Relaxed structures: Sc4InAlN6

One point defect at a time was put into Sc4InAlN6: N vacancy (site 2 of 4); Sc vacancy (site 1 of 2); O interstitial. The perfect cell has 24 atoms. Its lattice was held, and the atoms relaxed.

Sc4InAlN6 (P2/m), relaxed in r2SCAN:
{"group": "P2/m", "cell": {"a": 5.491, "b": 3.168, "c": 7.657, "beta": 90.21}, "sites": [["Al", "1a", 0, 0, 0], ["In", "1e", 0.5, 0.5, 0], ["N", "1c", 0, 0, 0.5], ["N", "1h", 0.5, 0.5, 0.5], ["N", "2m", 0.3145, 0, 0.165], ["N", "2n", 0.153, 0.5, 0.8413], ["Sc", "2m", 0.3311, 0, 0.67], ["Sc", "2n", 0.1645, 0.5, 0.3292]]}

Sc4InAlN6 (P2/m), relaxed in PBEsol:
{"group": "P2/m", "cell": {"a": 5.468, "b": 3.154, "c": 7.611, "beta": 90.2}, "sites": [["Al", "1a", 0, 0, 0], ["In", "1e", 0.5, 0.5, 0], ["N", "1c", 0, 0, 0.5], ["N", "1h", 0.5, 0.5, 0.5], ["N", "2m", 0.3145, 0, 0.1663], ["N", "2n", 0.1526, 0.5, 0.8405], ["Sc", "2m", 0.3314, 0, 0.6705], ["Sc", "2n", 0.1648, 0.5, 0.3301]]}

A neutral N vacancy (site 2 of 4) in Sc4InAlN6 (P2/m), 24-atom cell, relaxed in r2SCAN:
23
Lattice="0 -6.3353 0 5.491 -3.1677 -0.0099 -0.014 3.1677 7.6568" pbc="T T T"
In 2.769 -4.751 0
Al 5.391 -9.332 0.099
Al 5.391 -6.506 0.099
N 4.607 -7.919 1.208
N 1.7 -6.325 1.245
N 4.678 -4.751 1.174
N 1.7 -3.178 1.245
Sc 3.665 -6.34 2.515
Sc 3.665 -3.163 2.515
Sc 0.894 -1.584 2.506
Sc 0.921 -4.751 2.585
N 2.765 -4.751 3.821
N 2.785 -1.584 3.83
N 0.032 -3.171 3.85
N 0.032 0.003 3.85
Sc 4.611 -4.751 5.116
Sc 1.876 -3.11 5.07
Sc 4.578 -1.584 5.098
Sc 1.876 -0.058 5.07
N 3.838 -3.145 6.411
N 3.838 -0.022 6.411
N 0.85 -1.584 6.466
In 2.451 1.584 7.489

A neutral N vacancy (site 2 of 4) in Sc4InAlN6 (P2/m), 24-atom cell, relaxed in PBEsol:
23
Lattice="0 -6.3085 0 5.4676 -3.1543 -0.0094 -0.0134 3.1543 7.611" pbc="T T T"
In 2.755 -4.731 0.001
Al 5.372 -9.303 0.095
Al 5.372 -6.468 0.095
N 4.582 -7.886 1.208
N 4.664 -4.731 1.169
N 1.695 -6.298 1.25
N 1.695 -3.164 1.25
Sc 3.648 -6.313 2.496
Sc 3.648 -3.15 2.496
Sc 0.893 -1.577 2.501
Sc 0.917 -4.731 2.573
N 2.751 -4.731 3.801
N 0.033 -3.158 3.828
N 2.773 -1.577 3.81
N 0.033 0.004 3.828
Sc 1.872 -3.095 5.043
Sc 1.872 -0.059 5.043
Sc 4.59 -4.731 5.077
Sc 4.558 -1.577 5.062
N 3.815 -3.133 6.36
N 0.846 -1.577 6.419
N 3.815 -0.021 6.36
In 2.442 1.577 7.446

A neutral Sc vacancy (site 1 of 2) in Sc4InAlN6 (P2/m), 24-atom cell, relaxed in r2SCAN:
23
Lattice="0 -6.3353 0 5.491 -3.1677 -0.0099 -0.014 3.1677 7.6568" pbc="T T T"
Al 0.036 -6.335 0.029
N 4.643 -7.892 1.216
N 4.643 -4.778 1.216
N 1.679 -3.168 1.219
N 1.749 -6.335 1.305
Sc 3.656 -3.168 2.462
Sc 3.625 -6.335 2.553
Sc 0.912 -4.785 2.592
Sc 0.912 -1.55 2.592
N 2.793 -4.659 3.738
N 5.371 -3.168 3.731
N 2.793 -1.677 3.738
N 0.006 -3.168 3.85
Sc 4.59 -4.739 5.108
Sc 1.828 -3.168 5.116
Sc 4.59 -1.597 5.108
N 3.732 -3.168 6.364
N 3.903 0 6.489
N 0.749 -1.664 6.556
N 0.749 1.664 6.556
In 2.711 -1.55 7.577
Al 0.029 0 7.609
In 2.711 1.55 7.577

A neutral Sc vacancy (site 1 of 2) in Sc4InAlN6 (P2/m), 24-atom cell, relaxed in PBEsol:
23
Lattice="0 -6.3085 0 5.4676 -3.1543 -0.0094 -0.0134 3.1543 7.611" pbc="T T T"
Al 0.034 -6.309 0.035
N 4.628 -7.858 1.214
N 4.628 -4.759 1.214
N 1.671 -3.154 1.228
N 1.743 -6.309 1.307
Sc 3.639 -3.154 2.446
Sc 3.612 -6.309 2.533
Sc 0.911 -4.764 2.582
Sc 0.911 -1.545 2.582
N 2.782 -4.64 3.717
N 5.348 -3.154 3.711
N 2.782 -1.669 3.717
N 0.005 -3.154 3.826
Sc 4.567 -4.72 5.075
Sc 1.819 -3.154 5.093
Sc 4.567 -1.588 5.075
N 3.721 -3.154 6.318
N 3.884 0 6.439
N 0.749 -1.657 6.503
N 0.749 1.657 6.503
In 2.698 -1.542 7.53
In 2.698 1.542 7.53
Al 0.022 0 7.563

A neutral O interstitial in Sc4InAlN6 (P2/m), 24-atom cell, relaxed in r2SCAN:
25
Lattice="0 -6.3353 0 5.491 -3.1677 -0.0099 -0.014 3.1677 7.6568" pbc="T T T"
N 4.697 -8.439 1.137
N 4.723 -4.61 1.122
O 4.839 -7.015 1.159
N 1.861 -6.323 1.23
N 1.807 -3.098 1.21
Sc 0.848 -4.704 2.446
Sc 3.617 -3.204 2.534
Sc 0.899 -1.542 2.463
Sc 3.581 -6.235 2.575
N 2.719 -4.715 3.798
N 0.021 -3.128 3.813
N 2.761 -1.538 3.774
N 0.016 0.031 3.819
Sc 4.572 -1.535 5.045
Sc 4.611 -4.705 5.12
Sc 1.81 -3.117 5.079
Sc 1.817 0.028 5.076
N 3.785 -3.116 6.34
N 3.727 0.028 6.263
N 0.864 -1.541 6.408
N 0.867 1.662 6.386
Al 0.094 0.269 7.512
In 2.8 -4.734 7.583
Al 0.087 -3.208 7.57
In 2.784 -1.533 7.621

A neutral O interstitial in Sc4InAlN6 (P2/m), 24-atom cell, relaxed in PBEsol:
25
Lattice="0 -6.3085 0 5.4676 -3.1543 -0.0094 -0.0134 3.1543 7.611" pbc="T T T"
N 4.675 -8.389 1.14
N 4.697 -4.587 1.131
O 4.827 -6.977 1.161
N 1.845 -6.299 1.229
N 1.796 -3.088 1.21
Sc 0.846 -4.684 2.441
Sc 3.598 -3.194 2.518
Sc 0.892 -1.538 2.452
Sc 3.561 -6.214 2.559
N 2.708 -4.694 3.78
N 0.022 -3.115 3.795
N 2.747 -1.531 3.756
N 0.016 0.029 3.798
Sc 1.803 -3.102 5.05
Sc 4.552 -1.53 5.01
Sc 1.811 0.026 5.043
Sc 4.588 -4.685 5.08
N 3.722 0.026 6.224
N 3.773 -3.105 6.298
N 0.868 1.657 6.33
N 0.857 -1.524 6.368
Al 0.107 0.253 7.446
In 2.782 -4.718 7.533
Al 0.084 -3.191 7.52
In 2.777 -1.531 7.579
